Relaxed structures from a DFT study of Si on Se's site in GeSe2 (I-42d)

They can include metastable forms and reference structures, such as a clean host or a free molecule. Learned potentials proposed many of the starting structures, and made any amorphous part.

A periodic cell (Ge16Se31Si, charge -4), relaxed in r2SCAN+rVV10:
48
Lattice="-11.5864 0 0 0 -11.5864 0 -5.7932 -5.7932 9.6418" pbc="T T T"
Ge -11.495 -11.466 0.107
Se -10.206 -4.439 0.949
Se -1.417 -1.541 1.064
Se -4.361 -10.098 1.164
Se -7.179 -7.142 1.194
Si -9.939 -10.029 1.25
Se -1.497 -7.128 1.328
Se -4.297 -4.284 1.271
Se -7.254 -1.376 1.269
Ge -11.527 -3.007 2.211
Ge -11.644 -8.701 2.335
Ge -5.755 -8.606 2.411
Ge -5.79 -2.864 2.43
Se -10.17 -13.074 3.516
Se -13.004 -4.337 3.507
Se -4.344 -13.023 3.643
Se -10.195 -7.172 3.629
Se -4.309 -7.219 3.647
Se -7.284 -4.281 3.631
Se -13.107 -10.1 3.684
Se -7.167 -10.022 3.657
Ge -14.334 -14.415 4.775
Ge -8.727 -14.42 4.829
Ge -8.728 -8.578 4.78
Ge -2.975 -8.755 4.927
Se -10.17 -10.156 5.811
Se -4.227 -4.368 5.813
Se -13.039 -12.989 6.034
Se -7.289 -12.928 5.996
Se -13.065 -7.224 6.002
Se -7.306 -7.225 6.089
Se -10.141 -4.292 6.054
Se -4.346 -10.136 6.213
Ge -8.759 -11.458 7.214
Ge -14.484 -5.76 7.21
Ge -8.667 -5.703 7.325
Ge -14.631 -11.753 7.64
Se -7.106 -15.837 8.337
Se -12.868 -10.068 8.305
Se -12.96 -15.923 8.393
Se -10.184 -12.973 8.387
Se -15.956 -7.165 8.357
Se -10.164 -7.229 8.422
Se -7.545 -10.064 8.555
Se -15.946 -14.426 9.092
Ge -5.802 -11.914 9.235
Ge -11.541 -11.455 9.605
Ge -11.592 -5.797 9.633

A periodic cell (Ge16Se31Si, charge -4), relaxed in r2SCAN+rVV10:
48
Lattice="-11.5864 0 0 0 -11.5864 0 -5.7932 -5.7932 9.6418" pbc="T T T"
Ge -11.585 -5.795 0.255
Ge -5.827 -11.557 0.626
Se -1.625 -1.667 0.686
Se -4.005 -9.715 1.155
Se -1.497 -7.46 1.215
Se -7.095 -7.215 1.218
Se -4.352 -4.358 1.165
Se -10.028 -4.087 1.209
Se -7.621 -1.97 1.31
Si -10.055 -10.742 1.583
Ge -11.651 -2.59 2.173
Ge -11.582 -8.953 2.405
Ge -5.535 -8.565 2.435
Ge -5.974 -3.136 2.474
Se -10.684 -12.297 3.273
Se -4.394 -13.12 3.438
Se -7.066 -10.076 3.521
Se -10.156 -7.329 3.523
Se -12.876 -4.151 3.524
Se -13.078 -10.105 3.927
Se -4.388 -7.104 3.904
Se -6.934 -4.596 4.016
Ge -8.842 -3.045 4.386
Ge -8.628 -8.684 4.724
Ge -2.906 -2.863 4.721
Ge -14.485 -8.589 4.992
Se -7.308 -13.181 5.855
Se -13.066 -13.041 5.976
Se -10.022 -10.157 5.954
Se -10.165 -4.436 6.004
Se -7.341 -7.314 6.121
Se -12.974 -7.179 6.144
Se -4.204 -4.332 6.051
Se -4.351 -10.119 6.165
Ge -8.578 -11.706 7.087
Ge -14.496 -11.639 7.264
Ge -8.886 -5.848 7.305
Ge -14.351 -5.689 7.394
Se -10.152 -13.071 8.247
Se -15.988 -7.175 8.225
Se -7.263 -15.98 8.282
Se -12.968 -10.204 8.36
Se -7.248 -10.306 8.457
Se -15.899 -13.004 8.581
Se -10.298 -7.155 8.649
Se -13.06 -15.906 8.745
Ge -11.485 -11.626 9.559
Ge -5.867 -5.807 9.6

A periodic cell (Ge16Se31Si, charge -3, atomic moments summing to 0.7 μB), relaxed in r2SCAN+rVV10:
48
Lattice="-11.5864 0 0 0 -11.5864 0 -5.7932 -5.7932 9.6418" pbc="T T T"
Ge -11.543 -11.448 0.087
Se -10.177 -4.426 1.02
Se -1.442 -1.518 1.044
Se -4.344 -10.089 1.148
Se -7.168 -7.138 1.178
Se -4.298 -4.272 1.187
Se -7.223 -1.389 1.17
Si -9.997 -10.002 1.251
Se -1.498 -7.122 1.47
Ge -11.575 -2.974 2.229
Ge -11.632 -8.712 2.445
Ge -5.761 -8.621 2.383
Ge -5.755 -2.832 2.37
Se -10.212 -13.046 3.514
Se -13.043 -4.295 3.544
Se -7.262 -4.275 3.526
Se -4.347 -12.99 3.62
Se -7.212 -10.038 3.598
Se -4.312 -7.236 3.616
Se -13.052 -10.153 3.743
Se -10.189 -7.191 3.705
Ge -8.7 -14.413 4.735
Ge -14.398 -14.389 4.811
Ge -8.685 -8.598 4.814
Ge -2.953 -8.741 4.897
Se -7.268 -12.953 5.928
Se -10.113 -10.118 5.947
Se -4.3 -4.337 5.853
Se -13.075 -7.202 5.994
Se -10.109 -4.288 5.962
Se -13.146 -12.923 6.094
Se -7.226 -7.24 6.092
Se -4.392 -10.056 6.158
Ge -8.687 -11.528 7.218
Ge -14.515 -5.751 7.185
Ge -8.658 -5.713 7.216
Ge -14.758 -11.689 7.611
Se -12.921 -10.114 8.274
Se -12.996 -15.9 8.356
Se -7.225 -15.864 8.37
Se -10.118 -12.996 8.412
Se -10.154 -7.182 8.354
Se -15.986 -7.14 8.362
Se -7.245 -10.245 8.483
Se -15.847 -14.209 9.208
Ge -17.292 -12.004 9.505
Ge -11.58 -17.335 9.584
Ge -11.544 -11.479 9.567

A periodic cell (Ge16Se31Si, charge -3, atomic moments summing to 0.6 μB), relaxed in r2SCAN+rVV10:
48
Lattice="-11.5864 0 0 0 -11.5864 0 -5.7932 -5.7932 9.6418" pbc="T T T"
Ge -11.661 -6.076 0.143
Ge -11.4 -11.332 0.209
Ge -5.776 -5.641 0.169
Si -9.678 -9.336 0.818
Se -7.605 -7.494 1.026
Se -1.405 -1.54 0.994
Se -4.457 -10.103 1.086
Se -10.164 -4.478 1.125
Se -4.088 -4.094 1.148
Se -7.173 -1.405 1.19
Se -1.541 -7.086 1.644
Ge -6.048 -8.76 2.267
Ge -11.613 -2.924 2.272
Ge -5.588 -2.778 2.346
Ge -11.462 -8.63 2.412
Se -10.1 -13.077 3.439
Se -4.529 -7.327 3.415
Se -7.13 -4.284 3.415
Se -12.981 -10.134 3.535
Se -7.354 -10.222 3.603
Se -4.32 -12.906 3.706
Se -12.975 -4.231 3.693
Se -10.221 -7.229 3.951
Ge -2.988 -8.752 4.663
Ge -8.623 -2.917 4.667
Ge -14.387 -14.311 4.899
Ge -8.649 -8.698 4.876
Se -13.144 -7.212 5.78
Se -7.228 -13.065 5.902
Se -10.047 -4.333 5.912
Se -4.304 -4.302 5.895
Se -4.309 -10.062 6.03
Se -10.057 -10.174 6.082
Se -7.177 -7.307 6.109
Se -13.094 -12.891 6.194
Ge -14.549 -5.848 7.109
Ge -8.678 -11.708 7.246
Ge -8.624 -5.765 7.215
Ge -14.552 -11.425 7.651
Se -12.977 -15.99 8.173
Se -10.203 -7.233 8.244
Se -7.021 -10.391 8.334
Se -12.678 -9.963 8.279
Se -7.248 -15.917 8.421
Se -15.965 -7.139 8.427
Se -10.065 -12.987 8.601
Se -16.314 -13.729 8.757
Ge -11.602 -5.808 9.499

A periodic cell (Ge16Se31Si, charge -3, atomic moments summing to 0.6 μB), relaxed in r2SCAN+rVV10:
48
Lattice="-11.5864 0 0 0 -11.5864 0 -5.7932 -5.7932 9.6418" pbc="T T T"
Ge -5.639 -5.671 0.034
Ge -11.651 -5.881 0.143
Ge -5.828 -0.065 0.074
Se -1.642 -1.534 0.727
Se -4.372 -10.148 1.215
Se -7.152 -7.163 1.16
Se -10.227 -4.233 1.199
Si -10.046 -10.528 1.427
Se -4.179 -4.349 1.35
Se -7.191 -1.485 1.404
Se -1.494 -7.179 1.505
Ge -11.671 -2.529 2.162
Ge -11.566 -8.839 2.398
Ge -5.796 -8.659 2.411
Ge -5.696 -2.967 2.553
Se -10.402 -12.258 3.022
Se -7.203 -10.11 3.64
Se -12.822 -4.035 3.612
Se -4.271 -12.988 3.662
Se -10.176 -7.292 3.656
Se -4.386 -7.263 3.688
Se -13.1 -10.132 3.752
Se -6.985 -4.43 3.817
Ge -8.862 -2.91 4.473
Ge -8.678 -8.659 4.836
Ge -14.361 -14.338 4.899
Ge -2.972 -8.737 4.923
Se -7.303 -13.118 5.909
Se -13.054 -7.198 5.949
Se -10.066 -10.162 6.038
Se -10.127 -4.388 6.012
Se -4.218 -4.289 5.998
Se -7.294 -7.274 6.141
Se -13.012 -12.978 6.228
Se -4.348 -10.187 6.17
Ge -8.603 -11.679 7.167
Ge -14.451 -5.79 7.234
Ge -8.781 -5.763 7.275
Ge -14.486 -11.566 7.593
Se -7.244 -15.868 8.333
Se -15.991 -7.205 8.279
Se -10.268 -7.298 8.443
Se -13.043 -15.97 8.52
Se -10.077 -13.008 8.482
Se -7.225 -10.251 8.462
Se -12.743 -9.948 8.476
Se -16.137 -13.243 8.632
Ge -5.845 -17.311 9.578

A periodic cell (Ge16Se31Si), relaxed in r2SCAN+rVV10:
48
Lattice="-11.5864 0 0 0 -11.5864 0 -5.7932 -5.7932 9.6418" pbc="T T T"
Ge -11.613 -5.768 0.059
Ge -11.216 -11.48 0.325
Se -7.325 -7.179 1.02
Si -9.635 -9.582 1.094
Se -7.229 -1.522 1.141
Se -4.461 -10.19 1.197
Se -4.362 -4.385 1.207
Se -1.393 -7.275 1.254
Se -10.122 -4.376 1.26
Se -1.266 -1.404 1.281
Ge -6.029 -8.76 2.211
Ge -5.79 -2.928 2.407
Ge -11.43 -8.626 2.485
Ge -11.558 -2.934 2.487
Se -7.968 -10.065 3.12
Se -13.045 -10.106 3.517
Se -4.318 -13.088 3.588
Se -4.626 -7.419 3.581
Se -7.233 -4.353 3.632
Se -10.125 -13.097 3.738
Se -13.006 -4.392 3.672
Se -10.344 -7.04 3.927
Ge -2.987 -8.764 4.707
Ge -2.903 -2.951 4.83
Ge -8.594 -14.478 4.904
Ge -8.86 -8.556 4.883
Se -13.174 -7.254 5.868
Se -13.069 -13.062 6.03
Se -7.168 -12.945 6.013
Se -4.388 -10.155 6.008
Se -10.157 -10.153 6.061
Se -7.17 -7.365 6.057
Se -4.38 -4.344 6.054
Se -9.933 -4.355 6.221
Ge -14.519 -11.602 7.196
Ge -8.651 -11.562 7.24
Ge -14.562 -5.881 7.196
Ge -8.462 -5.826 7.375
Se -12.99 -16.062 8.304
Se -16 -12.999 8.421
Se -10.133 -13.014 8.395
Se -13.075 -10.121 8.368
Se -7.247 -10.111 8.486
Se -15.944 -7.262 8.485
Se -10.011 -7.288 8.452
Se -7.071 -15.988 8.659
Ge -11.588 -11.541 9.551
Ge -11.57 -5.902 9.556

A periodic cell (Ge16Se31Si, charge +2), relaxed in HSE06:
48
Lattice="-11.5864 0 0 0 -11.5864 0 -5.7932 -5.7932 9.6418" pbc="T T T"
Ge -0.047 -5.797 0.007
Ge -5.755 -5.802 0.062
Ge -0.14 -11.103 0.208
Se -1.466 -7.312 1.147
Se -7.144 -1.485 1.081
Se -4.311 -10.178 1.224
Se -10.21 -4.294 1.174
Se -4.334 -4.286 1.224
Se -1.478 -1.259 1.165
Se -7.216 -7.249 1.255
Si -8.708 -11.401 1.971
Ge -11.741 -9.108 2.017
Ge -11.617 -2.747 2.253
Ge -5.763 -8.73 2.374
Ge -5.718 -2.911 2.524
Se -10.11 -7.739 3.105
Se -10.021 -12.938 3.548
Se -13.167 -10.188 3.596
Se -7.273 -4.313 3.574
Se -12.931 -4.146 3.614
Se -4.361 -12.975 3.666
Se -7.126 -10.323 3.706
Se -4.427 -7.305 3.675
Ge -8.818 -8.857 4.726
Ge -8.624 -14.463 4.847
Ge -14.462 -14.4 4.845
Ge -14.437 -8.627 4.853
Se -7.386 -7.311 5.823
Se -10.155 -4.352 5.87
Se -7.265 -12.967 6.042
Se -10.221 -10.202 6.033
Se -4.33 -4.275 6
Se -13.059 -12.984 6.088
Se -13.071 -7.131 6.085
Se -4.271 -9.973 6.176
Ge -8.727 -5.812 7.101
Ge -8.736 -11.57 7.277
Ge -14.472 -11.525 7.302
Ge -14.521 -5.675 7.28
Se -7.402 -15.849 8.294
Se -10.188 -7.197 8.347
Se -7.258 -10.141 8.432
Se -13.075 -15.819 8.505
Se -15.922 -12.974 8.473
Se -10.133 -13.027 8.481
Se -12.98 -10.154 8.521
Se -15.991 -6.822 8.762
Ge -11.529 -17.255 9.525

A periodic cell (Ge16Se31Si, charge +1, net moment 1 μB), relaxed in HSE06:
48
Lattice="-11.5864 0 0 0 -11.5864 0 -5.7932 -5.7932 9.6418" pbc="T T T"
Ge -11.58 -5.718 0.004
Ge -11.189 -11.533 0.154
Se -7.235 -7.14 1.061
Se -4.438 -10.186 1.206
Si -9.697 -9.687 1.176
Se -1.375 -7.229 1.169
Se -4.311 -4.364 1.211
Se -10.104 -4.33 1.214
Se -7.169 -1.523 1.159
Se -1.198 -1.296 1.291
Ge -5.951 -8.723 2.207
Ge -11.427 -8.484 2.442
Ge -5.725 -2.913 2.414
Ge -11.515 -2.898 2.455
Se -7.99 -10.035 3.006
Se -12.936 -10.02 3.492
Se -4.261 -13.073 3.588
Se -4.589 -7.419 3.631
Se -12.975 -4.338 3.613
Se -7.182 -4.306 3.64
Se -10.096 -13.072 3.706
Se -10.287 -6.968 3.849
Ge -2.908 -8.739 4.719
Ge -8.884 -8.545 4.826
Ge -14.435 -2.925 4.817
Ge -8.554 -14.423 4.871
Se -13.106 -7.211 5.875
Se -13.005 -13.087 6.044
Se -7.159 -12.868 5.965
Se -4.279 -10.193 5.977
Se -10.156 -10.114 6.028
Se -7.205 -7.349 5.992
Se -4.32 -4.347 6.001
Se -9.888 -4.298 6.189
Ge -14.435 -11.625 7.207
Ge -8.629 -11.499 7.204
Ge -14.521 -5.856 7.169
Ge -8.473 -5.812 7.324
Se -15.967 -12.98 8.423
Se -10.077 -12.954 8.381
Se -13.031 -10.122 8.374
Se -7.196 -10.073 8.425
Se -15.894 -7.3 8.403
Se -10.057 -7.228 8.395
Se -13.142 -16.022 8.501
Se -7.011 -15.995 8.574
Ge -11.524 -11.503 9.551
Ge -11.568 -5.867 9.579

A periodic cell (Ge16Se31Si), relaxed in HSE06:
48
Lattice="-11.5864 0 0 0 -11.5864 0 -5.7932 -5.7932 9.6418" pbc="T T T"
Ge -5.78 -5.762 0.014
Ge -6.042 -11.504 0.208
Se -1.25 -7.297 1.128
Se -4.48 -10.082 1.218
Se -10.142 -4.316 1.161
Se -4.363 -4.317 1.227
Se -1.384 -1.405 1.159
Si -9.639 -10.728 1.319
Se -7.221 -7.163 1.268
Se -7.325 -1.51 1.379
Ge -11.204 -8.795 2.075
Ge -11.62 -2.914 2.354
Ge -5.774 -8.568 2.493
Ge -5.794 -2.931 2.492
Se -12.834 -10.051 3.397
Se -10.208 -13.068 3.616
Se -4.326 -13.067 3.645
Se -10.144 -7.245 3.561
Se -4.209 -7.2 3.6
Se -13.046 -4.355 3.566
Se -7.187 -9.99 3.731
Se -7.28 -4.33 3.684
Ge -14.242 -8.644 4.679
Ge -8.733 -14.453 4.849
Ge -14.448 -2.923 4.82
Ge -8.767 -8.614 4.855
Se -4.099 -10.149 5.822
Se -7.29 -13.005 6.023
Se -10.168 -10.157 5.979
Se -12.97 -7.109 6.011
Se -4.361 -4.334 5.996
Se -12.967 -13.151 6.065
Se -10.181 -4.296 6.056
Se -7.41 -7.246 6.199
Ge -14.373 -11.595 7.154
Ge -8.704 -11.536 7.22
Ge -14.666 -5.93 7.173
Ge -8.794 -5.711 7.342
Se -16.161 -7.443 8.104
Se -15.932 -12.947 8.306
Se -13.004 -10.147 8.417
Se -7.231 -10.109 8.389
Se -7.227 -15.99 8.52
Se -10.111 -12.974 8.468
Se -10.435 -7.03 8.477
Se -13.769 -16.031 8.942
Ge -5.771 -11.543 9.569
Ge -17.221 -5.874 9.555

A periodic cell (Ge16Se31Si, charge -1, net moment 1 μB), relaxed in HSE06:
48
Lattice="-11.5864 0 0 0 -11.5864 0 -5.7932 -5.7932 9.6418" pbc="T T T"
Ge -5.746 -5.774 0.031
Ge -0.172 -6.018 0.226
Si -9.945 -9.488 0.855
Se -10.206 -4.45 1.138
Se -1.258 -1.271 1.078
Se -4.386 -10.133 1.179
Se -7.211 -7.234 1.201
Se -7.194 -1.457 1.195
Se -4.309 -4.37 1.28
Se -1.677 -7.078 1.648
Ge -11.548 -2.839 2.264
Ge -11.652 -8.665 2.384
Ge -5.845 -8.743 2.414
Ge -5.739 -2.87 2.418
Se -10.095 -13.056 3.527
Se -13.024 -4.202 3.51
Se -4.334 -12.995 3.629
Se -13.012 -10.19 3.617
Se -7.341 -10.155 3.57
Se -7.202 -4.311 3.588
Se -4.405 -7.37 3.69
Se -10.258 -7.256 3.77
Ge -14.414 -14.394 4.806
Ge -14.479 -8.809 4.84
Ge -8.735 -8.691 4.811
Ge -8.684 -2.904 4.772
Se -13.047 -7.268 5.929
Se -10.13 -4.36 5.938
Se -4.249 -4.321 5.939
Se -7.281 -13.038 5.986
Se -10.124 -10.166 6.044
Se -13.008 -13.017 6.072
Se -4.279 -10.184 6.144
Se -7.28 -7.306 6.051
Ge -14.463 -5.833 7.142
Ge -8.692 -11.613 7.234
Ge -8.709 -5.801 7.187
Ge -14.487 -11.702 7.445
Se -7.314 -15.9 8.326
Se -15.99 -7.144 8.327
Se -13.01 -15.987 8.352
Se -7.1 -10.33 8.413
Se -12.925 -10.148 8.425
Se -10.172 -7.234 8.382
Se -10.089 -13.028 8.502
Se -16.273 -13.564 8.844
Ge -17.207 -17.069 9.556
Ge -11.585 -5.803 9.607

A periodic cell (Ge16Se31Si, charge -2), relaxed in HSE06:
48
Lattice="-11.5864 0 0 0 -11.5864 0 -5.7932 -5.7932 9.6418" pbc="T T T"
Ge -11.553 -11.393 0.021
Ge -11.631 -6.253 0.223
Se -1.4 -1.48 1.014
Se -4.367 -10.098 1.129
Si -10.046 -9.809 1.102
Se -7.173 -7.167 1.117
Se -10.206 -4.52 1.105
Se -4.264 -4.322 1.211
Se -7.187 -1.41 1.165
Se -1.621 -7.139 1.688
Ge -11.606 -2.949 2.236
Ge -5.788 -8.641 2.347
Ge -5.709 -2.839 2.345
Ge -11.665 -8.752 2.51
Se -10.147 -13.089 3.422
Se -7.241 -10.069 3.537
Se -7.218 -4.285 3.467
Se -4.347 -12.986 3.615
Se -4.353 -7.266 3.595
Se -13.051 -4.216 3.594
Se -13.046 -10.172 3.793
Se -10.229 -7.281 3.789
Ge -8.693 -2.895 4.676
Ge -8.657 -8.672 4.816
Ge -14.429 -14.338 4.871
Ge -2.966 -8.725 4.882
Se -7.261 -13.053 5.878
Se -10.119 -4.342 5.878
Se -4.302 -4.315 5.903
Se -10.023 -10.165 6.047
Se -13.09 -7.204 5.969
Se -4.378 -10.032 6.136
Se -7.229 -7.275 6.071
Se -13.179 -12.892 6.16
Ge -8.631 -11.669 7.213
Ge -14.515 -5.766 7.171
Ge -8.695 -5.76 7.15
Ge -14.715 -11.549 7.654
Se -12.804 -10.062 8.243
Se -13.036 -15.9 8.34
Se -7.297 -15.906 8.332
Se -10.201 -7.164 8.322
Se -6.966 -10.515 8.418
Se -16.003 -7.116 8.367
Se -10.079 -13.02 8.479
Se -16.036 -13.861 9.145
Ge -11.607 -17.323 9.569
Ge -11.527 -11.475 9.57

A periodic cell (Ge16Se31Si, charge -3, net moment 1 μB), relaxed in HSE06:
48
Lattice="-11.5864 0 0 0 -11.5864 0 -5.7932 -5.7932 9.6418" pbc="T T T"
Ge -11.566 -11.356 0.023
Ge -11.67 -6.218 0.209
Se -1.408 -1.447 1.02
Se -4.416 -10.055 1.116
Si -10.049 -9.759 1.077
Se -7.145 -7.156 1.099
Se -10.236 -4.494 1.079
Se -7.404 -1.113 1.248
Se -4.064 -4.573 1.252
Se -1.641 -7.106 1.698
Ge -5.728 -2.833 2.111
Ge -11.617 -2.923 2.24
Ge -5.804 -8.619 2.372
Ge -11.672 -8.718 2.506
Se -10.151 -13.096 3.448
Se -7.242 -4.29 3.414
Se -4.394 -12.957 3.562
Se -7.26 -10.029 3.589
Se -13.067 -4.153 3.616
Se -4.37 -7.259 3.653
Se -13.052 -10.148 3.784
Se -10.248 -7.24 3.792
Ge -8.675 -2.948 4.647
Ge -14.484 -14.232 4.831
Ge -8.684 -8.628 4.841
Ge -2.962 -8.709 4.912
Se -7.261 -13.047 5.815
Se -4.321 -4.271 5.84
Se -10.151 -4.314 5.923
Se -10.034 -10.16 6.032
Se -13.102 -7.158 5.975
Se -7.293 -7.245 6.149
Se -13.179 -12.868 6.176
Se -4.346 -10.011 6.203
Ge -14.543 -5.692 7.14
Ge -8.643 -11.703 7.164
Ge -8.774 -5.739 7.223
Ge -14.637 -11.5 7.718
Se -13.051 -15.809 8.251
Se -10.131 -13.089 8.326
Se -16.045 -7.051 8.316
Se -7.348 -15.877 8.374
Se -6.992 -10.52 8.369
Se -12.724 -10.028 8.358
Se -10.291 -7.126 8.407
Se -16.081 -13.825 9.112
Ge -11.744 -17.247 9.6
Ge -11.402 -11.511 9.587

A periodic cell (Ge16Se31Si, charge -4), relaxed in HSE06:
48
Lattice="-11.5864 0 0 0 -11.5864 0 -5.7932 -5.7932 9.6418" pbc="T T T"
Ge -11.639 -6.134 0.177
Ge -11.471 -11.344 0.299
Ge -5.784 -5.593 0.363
Si -9.609 -9.391 0.894
Se -1.442 -1.639 0.935
Se -3.998 -3.914 1.035
Se -4.518 -10.068 1.083
Se -7.78 -7.62 1.077
Se -10.182 -4.498 1.136
Se -7.127 -1.374 1.194
Se -1.502 -7.104 1.716
Ge -6.127 -8.768 2.277
Ge -11.647 -2.965 2.263
Ge -5.516 -2.744 2.312
Ge -11.425 -8.651 2.442
Se -7.088 -4.288 3.29
Se -10.095 -13.115 3.372
Se -4.548 -7.339 3.363
Se -12.981 -10.121 3.534
Se -7.371 -10.239 3.652
Se -4.348 -12.894 3.77
Se -12.985 -4.211 3.75
Se -10.246 -7.27 4.024
Ge -3.013 -8.734 4.63
Ge -8.581 -2.936 4.569
Ge -14.402 -14.29 4.94
Ge -8.664 -8.732 4.927
Se -13.217 -7.16 5.741
Se -9.985 -4.362 5.816
Se -7.27 -13.084 5.863
Se -4.318 -4.271 5.929
Se -4.298 -10.041 6.016
Se -7.185 -7.34 6.14
Se -10.045 -10.187 6.162
Se -13.14 -12.878 6.256
Ge -14.58 -5.822 7.135
Ge -8.625 -5.767 7.193
Ge -8.695 -11.768 7.292
Ge -14.588 -11.381 7.723
Se -12.984 -15.966 8.15
Se -10.236 -7.198 8.191
Se -6.976 -10.489 8.319
Se -12.658 -10.004 8.299
Se -7.281 -15.943 8.447
Se -15.978 -7.096 8.477
Se -10.078 -12.951 8.688
Se -16.324 -13.814 8.843
Ge -11.614 -5.777 9.468

A periodic cell (Ge16Se31Si, charge +2), relaxed in DD-RSH-CAM:
48
Lattice="-11.5864 0 0 0 -11.5864 0 -5.7932 -5.7932 9.6418" pbc="T T T"
Ge -0.048 -5.795 0.002
Ge -5.759 -5.802 0.06
Ge -0.146 -11.104 0.202
Se -1.459 -7.319 1.138
Se -7.143 -1.487 1.076
Se -4.321 -10.178 1.223
Se -10.213 -4.293 1.171
Se -4.344 -4.287 1.224
Se -1.475 -1.255 1.17
Se -7.205 -7.258 1.26
Si -8.707 -11.414 1.966
Ge -11.744 -9.109 2.024
Ge -11.621 -2.751 2.254
Ge -5.757 -8.728 2.392
Ge -5.726 -2.908 2.523
Se -10.101 -7.745 3.097
Se -10.017 -12.948 3.54
Se -13.168 -10.203 3.591
Se -7.275 -4.313 3.573
Se -12.932 -4.147 3.618
Se -4.365 -12.974 3.663
Se -7.145 -10.312 3.694
Se -4.423 -7.293 3.685
Ge -8.817 -8.849 4.732
Ge -8.625 -14.465 4.845
Ge -14.462 -14.394 4.842
Ge -14.434 -8.633 4.843
Se -7.383 -7.308 5.828
Se -10.151 -4.353 5.872
Se -7.27 -12.964 6.034
Se -10.213 -10.207 6.032
Se -4.322 -4.272 6
Se -13.062 -12.98 6.09
Se -13.077 -7.134 6.077
Se -4.264 -9.971 6.177
Ge -8.724 -5.809 7.104
Ge -8.733 -11.574 7.28
Ge -14.47 -11.522 7.308
Ge -14.517 -5.677 7.28
Se -7.406 -15.836 8.293
Se -10.187 -7.199 8.343
Se -7.258 -10.138 8.428
Se -13.086 -15.825 8.521
Se -15.922 -12.971 8.475
Se -10.133 -13.028 8.486
Se -12.979 -10.148 8.522
Se -15.976 -6.813 8.777
Ge -11.53 -17.261 9.522

A periodic cell (Ge16Se31Si, charge +1, net moment 1 μB), relaxed in DD-RSH-CAM:
48
Lattice="-11.5864 0 0 0 -11.5864 0 -5.7932 -5.7932 9.6418" pbc="T T T"
Ge -11.196 -11.546 0.133
Se -7.235 -7.145 1.064
Se -4.435 -10.187 1.205
Si -9.713 -9.693 1.184
Se -1.384 -7.227 1.159
Se -4.311 -4.358 1.205
Se -10.11 -4.333 1.21
Se -7.164 -1.52 1.164
Se -1.197 -1.29 1.297
Ge -5.947 -8.726 2.208
Ge -5.725 -2.916 2.417
Ge -11.438 -8.468 2.451
Ge -11.514 -2.898 2.453
Se -7.98 -10.015 3.011
Se -12.93 -10.024 3.494
Se -4.262 -13.075 3.592
Se -4.587 -7.428 3.639
Se -12.971 -4.332 3.618
Se -7.186 -4.301 3.643
Se -10.1 -13.071 3.705
Se -10.283 -6.962 3.851
Ge -2.899 -8.737 4.721
Ge -8.882 -8.541 4.828
Ge -14.437 -2.926 4.822
Ge -8.558 -14.419 4.872
Se -13.092 -7.212 5.87
Se -13.006 -13.089 6.046
Se -7.16 -12.87 5.969
Se -4.274 -10.192 5.972
Se -10.15 -10.112 6.029
Se -7.197 -7.356 5.999
Se -4.319 -4.35 6.006
Se -9.892 -4.301 6.179
Ge -14.436 -11.626 7.207
Ge -8.629 -11.501 7.205
Ge -14.514 -5.861 7.16
Ge -8.474 -5.811 7.312
Se -15.961 -12.985 8.426
Se -10.078 -12.949 8.386
Se -13.034 -10.127 8.376
Se -7.197 -10.074 8.423
Se -15.892 -7.305 8.384
Se -10.058 -7.214 8.391
Se -13.153 -16.027 8.508
Se -7.017 -15.998 8.569
Ge -17.373 -11.516 9.64
Ge -11.528 -11.504 9.556
Ge -11.572 -5.862 9.582

A periodic cell (Ge16Se31Si), relaxed in DD-RSH-CAM:
48
Lattice="-11.5864 0 0 0 -11.5864 0 -5.7932 -5.7932 9.6418" pbc="T T T"
Ge -5.779 -5.762 0.007
Ge -6.039 -11.505 0.201
Se -1.242 -7.294 1.127
Se -4.491 -10.081 1.221
Se -10.152 -4.317 1.161
Se -4.376 -4.318 1.229
Se -1.381 -1.409 1.159
Si -9.644 -10.726 1.318
Se -7.211 -7.162 1.268
Se -7.315 -1.506 1.379
Ge -11.208 -8.791 2.085
Ge -11.62 -2.914 2.358
Ge -5.774 -8.566 2.5
Ge -5.795 -2.929 2.498
Se -12.836 -10.051 3.401
Se -10.208 -13.07 3.617
Se -4.325 -13.067 3.645
Se -10.141 -7.241 3.563
Se -4.207 -7.199 3.6
Se -13.045 -4.354 3.566
Se -7.184 -9.992 3.732
Se -7.279 -4.332 3.683
Ge -14.244 -8.644 4.676
Ge -8.731 -14.454 4.843
Ge -8.764 -8.614 4.849
Ge -14.448 -2.924 4.815
Se -4.091 -10.149 5.824
Se -7.3 -13.005 6.024
Se -10.156 -10.156 5.979
Se -12.978 -7.111 6.01
Se -4.352 -4.334 5.996
Se -12.979 -13.15 6.064
Se -10.172 -4.294 6.054
Se -7.421 -7.245 6.199
Ge -14.374 -11.593 7.159
Ge -8.704 -11.536 7.226
Ge -14.665 -5.93 7.176
Ge -8.795 -5.71 7.346
Se -16.163 -7.441 8.101
Se -15.929 -12.948 8.307
Se -13.003 -10.146 8.417
Se -7.23 -10.109 8.389
Se -7.229 -15.99 8.519
Se -10.11 -12.975 8.468
Se -10.434 -7.034 8.473
Se -13.765 -16.038 8.941
Ge -5.77 -11.543 9.563
Ge -17.226 -5.877 9.551
